Relaxed structures: CrMoO6

In CrMoO6, every Cr atom was replaced by Te or Re. Each began in the structure of CrMoO6, and the atoms and the lattice relaxed within its symmetry.

ReMoO6 (P4/mmm), held on the lattice of CrMoO6, relaxed in PBEsol (VASP):
{"group": "P4/mmm", "cell": {"a": 3.708, "c": 7.353}, "sites": [["Mo", "1b", 0, 0, 0.5], ["O", "2e", 0, 0.5, 0.5], ["O", "2f", 0, 0.5, 0], ["O", "2g", 0, 0, 0.2477], ["Re", "1a", 0, 0, 0]]}
